Crystal record: Zr3VS8 (P2/m)

Zr3VS8 was built from Hf3VS8 (P2/m; itself made from HfS2 by substitution) by replacing Hf by Zr.

The geometry is from PBE+D3(BJ) (GPAW, 550 eV cutoff) under symmetry constraints. Single-point runs followed with r2SCAN+rVV10 (VASP).

Computing times, on virtual CPUs of a shared server
Method | k-points | One run
PBE+D3(BJ) (GPAW) | 6×9×3 | 4.2 min on 8 CPUs
r2SCAN+rVV10 (VASP) | 6×9×3 | not given
One run is the wall time to compute the 12-atom cell from scratch, at fixed geometry with those k-points, plus any analysis of its bands, orbitals and charges, which differs between methods.

The density of states is a broadened average over interpolated bands, and can be 20% or more from the value at the Fermi level itself. The formation energy's elemental references include the S8 molecule. The spins were started parallel, and another order may lie lower.

The crystal is monoclinic (P2/m). Its primitive cell in extended XYZ format, in Å:
12
Lattice="0 -0.0125 6.129 3.5377 0 0 0 11.2614 -0.0093" pbc="T T T"
S 1.769 4.251 0.902
S 0 1.502 2.045
S 1.769 9.76 1.009
S 0 7.065 1.941
S 0 4.184 4.179
S 1.769 1.489 5.111
S 0 9.747 4.074
S 1.769 6.998 5.217
V 0 5.631 -0.005
Zr 0 0 0
Zr 1.769 -0.006 3.064
Zr 1.769 5.624 3.06

Formation energy (eV/atom): PBE+D3(BJ) gives −1.455
Spin moment per atom (μB): PBE+D3(BJ) gives 0.08, r2SCAN+rVV10 gives 0.08
Volume per atom (Å³): PBE+D3(BJ) gives 20.35
Density of states within 0.4 eV of E_F (states/eV per atom): PBE+D3(BJ) gives 0.31, r2SCAN+rVV10 gives 0.23

It has no band gap in PBE+D3(BJ), and the states at the Fermi level are mainly V d and S p.